Relaxed structures: WP2

Biaxial strain was applied to WP2 in the (100) plane. Positive strain is tensile. The atoms and the rest of the lattice relaxed, so that the only stress is the imposed one.

WP2 (Cmc21), relaxed in HSEsol+SOC:
{"group": "Cmc2_1", "cell": {"a": 3.137, "b": 11.084, "c": 4.928}, "sites": [["P", "4a", 0, 0.2978, 0.7001], ["P", "4a", 0, 0.4301, 0.383], ["W", "4a", 0, 0.0931, 0.4999]]}

WP2 (Cmc21), -2% biaxial strain in the (100) plane, relaxed in r2SCAN:
{"group": "Cmc2_1", "cell": {"a": 3.227, "b": 10.949, "c": 4.891}, "sites": [["P", "4a", 0, 0.298, 0.7019], ["P", "4a", 0, 0.4297, 0.3808], ["W", "4a", 0, 0.0924, 0.5003]]}

WP2 (Cmc21), -2% biaxial strain in the (100) plane, relaxed in PBEsol:
{"group": "Cmc2_1", "cell": {"a": 3.196, "b": 10.911, "c": 4.855}, "sites": [["P", "4a", 0, 0.2957, 0.7034], ["P", "4a", 0, 0.4287, 0.381], ["W", "4a", 0, 0.092, 0.4987]]}

WP2 (Cmc21), -2% biaxial strain in the (100) plane, relaxed in HSE06:
{"group": "Cmc2_1", "cell": {"a": 3.203, "b": 10.908, "c": 4.859}, "sites": [["P", "4a", 0, 0.2971, 0.7024], ["P", "4a", 0, 0.4293, 0.3814], ["W", "4a", 0, 0.0922, 0.4993]]}

WP2 (Cmc21), -2% biaxial strain in the (100) plane, relaxed in HSEsol+SOC:
{"group": "Cmc2_1", "cell": {"a": 3.181, "b": 10.862, "c": 4.829}, "sites": [["P", "4a", 0, 0.2965, 0.7028], ["P", "4a", 0, 0.429, 0.3813], ["W", "4a", 0, 0.0921, 0.4989]]}

WP2 (Cmc21), -1% biaxial strain in the (100) plane, relaxed in r2SCAN:
{"group": "Cmc2_1", "cell": {"a": 3.203, "b": 11.061, "c": 4.941}, "sites": [["P", "4a", 0, 0.2987, 0.7006], ["P", "4a", 0, 0.4303, 0.3818], ["W", "4a", 0, 0.0929, 0.5006]]}

WP2 (Cmc21), -1% biaxial strain in the (100) plane, relaxed in PBEsol:
{"group": "Cmc2_1", "cell": {"a": 3.171, "b": 11.023, "c": 4.905}, "sites": [["P", "4a", 0, 0.2963, 0.7019], ["P", "4a", 0, 0.4293, 0.382], ["W", "4a", 0, 0.0926, 0.4991]]}

WP2 (Cmc21), -1% biaxial strain in the (100) plane, relaxed in HSE06:
{"group": "Cmc2_1", "cell": {"a": 3.18, "b": 11.019, "c": 4.908}, "sites": [["P", "4a", 0, 0.2977, 0.701], ["P", "4a", 0, 0.4298, 0.3823], ["W", "4a", 0, 0.0928, 0.4997]]}

WP2 (Cmc21), -1% biaxial strain in the (100) plane, relaxed in HSEsol+SOC:
{"group": "Cmc2_1", "cell": {"a": 3.158, "b": 10.973, "c": 4.879}, "sites": [["P", "4a", 0, 0.2971, 0.7013], ["P", "4a", 0, 0.4296, 0.3822], ["W", "4a", 0, 0.0927, 0.4995]]}

WP2 (Cmc21), +1% biaxial strain in the (100) plane, relaxed in r2SCAN:
{"group": "Cmc2_1", "cell": {"a": 3.163, "b": 11.285, "c": 5.041}, "sites": [["P", "4a", 0, 0.3002, 0.6986], ["P", "4a", 0, 0.4314, 0.3832], ["W", "4a", 0, 0.0938, 0.5012]]}

WP2 (Cmc21), +1% biaxial strain in the (100) plane, relaxed in PBEsol:
{"group": "Cmc2_1", "cell": {"a": 3.129, "b": 11.245, "c": 5.004}, "sites": [["P", "4a", 0, 0.2977, 0.6994], ["P", "4a", 0, 0.4305, 0.3834], ["W", "4a", 0, 0.0937, 0.5001]]}

WP2 (Cmc21), +1% biaxial strain in the (100) plane, relaxed in HSE06:
{"group": "Cmc2_1", "cell": {"a": 3.141, "b": 11.242, "c": 5.007}, "sites": [["P", "4a", 0, 0.2992, 0.6988], ["P", "4a", 0, 0.431, 0.3838], ["W", "4a", 0, 0.0936, 0.5005]]}

WP2 (Cmc21), +1% biaxial strain in the (100) plane, relaxed in HSEsol+SOC:
{"group": "Cmc2_1", "cell": {"a": 3.118, "b": 11.195, "c": 4.977}, "sites": [["P", "4a", 0, 0.2985, 0.699], ["P", "4a", 0, 0.4307, 0.3837], ["W", "4a", 0, 0.0936, 0.5003]]}

WP2 (Cmc21), +2% biaxial strain in the (100) plane, relaxed in r2SCAN:
{"group": "Cmc2_1", "cell": {"a": 3.145, "b": 11.396, "c": 5.09}, "sites": [["P", "4a", 0, 0.3011, 0.6978], ["P", "4a", 0, 0.432, 0.3837], ["W", "4a", 0, 0.0941, 0.5015]]}

WP2 (Cmc21), +2% biaxial strain in the (100) plane, relaxed in PBEsol:
{"group": "Cmc2_1", "cell": {"a": 3.109, "b": 11.357, "c": 5.053}, "sites": [["P", "4a", 0, 0.2985, 0.6984], ["P", "4a", 0, 0.4311, 0.384], ["W", "4a", 0, 0.0942, 0.5006]]}

WP2 (Cmc21), +2% biaxial strain in the (100) plane, relaxed in HSE06:
{"group": "Cmc2_1", "cell": {"a": 3.123, "b": 11.353, "c": 5.057}, "sites": [["P", "4a", 0, 0.3, 0.6979], ["P", "4a", 0, 0.4315, 0.3843], ["W", "4a", 0, 0.0939, 0.5008]]}

WP2 (Cmc21), +2% biaxial strain in the (100) plane, relaxed in HSEsol+SOC:
{"group": "Cmc2_1", "cell": {"a": 3.1, "b": 11.305, "c": 5.026}, "sites": [["P", "4a", 0, 0.2993, 0.698], ["P", "4a", 0, 0.4312, 0.3843], ["W", "4a", 0, 0.094, 0.5007]]}

WP2 (Cmc21), +2% biaxial strain in the (100) plane, other dimensions held, relaxed in r2SCAN:
{"group": "Cmc2_1", "cell": {"a": 3.182, "b": 11.396, "c": 5.09}, "sites": [["P", "4a", 0, 0.3014, 0.6983], ["P", "4a", 0, 0.4322, 0.3832], ["W", "4a", 0, 0.0939, 0.5014]]}

WP2 (Cmc21), +2% biaxial strain in the (100) plane, other dimensions held, relaxed in PBEsol:
{"group": "Cmc2_1", "cell": {"a": 3.149, "b": 11.357, "c": 5.053}, "sites": [["P", "4a", 0, 0.2989, 0.6991], ["P", "4a", 0, 0.4314, 0.3833], ["W", "4a", 0, 0.0939, 0.5006]]}

WP2 (Cmc21), +2% biaxial strain in the (100) plane, other dimensions held, relaxed in HSE06:
{"group": "Cmc2_1", "cell": {"a": 3.159, "b": 11.353, "c": 5.057}, "sites": [["P", "4a", 0, 0.3004, 0.6984], ["P", "4a", 0, 0.4318, 0.3838], ["W", "4a", 0, 0.0937, 0.5008]]}

WP2 (Cmc21), +2% biaxial strain in the (100) plane, other dimensions held, relaxed in HSEsol+SOC:
{"group": "Cmc2_1", "cell": {"a": 3.138, "b": 11.305, "c": 5.026}, "sites": [["P", "4a", 0, 0.2997, 0.6986], ["P", "4a", 0, 0.4315, 0.3837], ["W", "4a", 0, 0.0937, 0.5007]]}
